Relaxed structures: WSeTe

In a sheet of WSeTe, every W atom was replaced by Mo or Re. Each began in the structure of WSeTe, and the atoms and the in-plane lattice relaxed within its symmetry.

A sheet of ReSeTe, held on the lattice of WSeTe, relaxed in PBEsol (GPAW):
3
Lattice="3.3775 0 0 -1.6887 2.925 0 0 0 16.513" pbc="T T F"
Se 0 1.95 6.548
Re 1.689 0.975 8.09
Te 0 1.95 10.009
